Monoclinic LaGdCu2O4 from first principles

This crystal was built from LaYCu2O4 (C2/m; itself made from LaCuO2 by substitution) by replacing Y by Gd.

How was it computed?
Structure relaxed by PBE in the program VASP. Relaxed separately: the machine-learned potential SevenNet-0.

Computing times, on virtual CPUs of a shared server
Method | k-points | One run
PBE (VASP) | 7×7×4 | 6.4 min on 16 CPUs
SevenNet-0 | n/a | under 1 s on 1 CPU
One run is the wall time to compute the 8-atom cell from scratch, at fixed geometry with those k-points, plus any analysis of its bands, orbitals and charges, which differs between methods.

PBE: The 4f electrons are frozen in the core as in Lu3+, so there are no 4f levels or moments; without U the 4f levels lie too near the Fermi level. The spins were started parallel, and another order may lie lower.

Where are the atoms?
{"space_group": "C2/m (No. 12)", "abc_angstrom": [11.619, 3.745, 6.496], "angles": [90, 100.64, 90], "sites": [["O", "4i", 0.4098, 0, 0.3141], ["O", "4i", 0.0902, 0, 0.2077], ["Cu", "4i", 0.2503, 0, 0.2665], ["Gd", "2c", 0, 0, 0.5], ["La", "2b", 0, 0.5, 0]]}

La has 6 O at 2.43 to 2.46 Å; Gd has 6 O at 2.33 to 2.37 Å.

What does the calculation predict?
Property | PBE | SevenNet-0
Band gap (eV) | 2.24 | n/a
Formation energy (eV/atom) | −2.342 | −2.367
Spin moment per atom (μB) | 0.88 | n/a
Volume per atom (Å³) | 17.36 | 17.31
Bulk modulus (GPa) | n/a | 105
Harmonic-mean hole mass (m_e) | 1.77 | n/a

In PBE the valence edge is mainly Cu d and O p; the conduction edge is mainly Gd f.

What is known of its stability?
At 0 K, SevenNet-0 finds no imaginary vibration in a supercell of 64 atoms.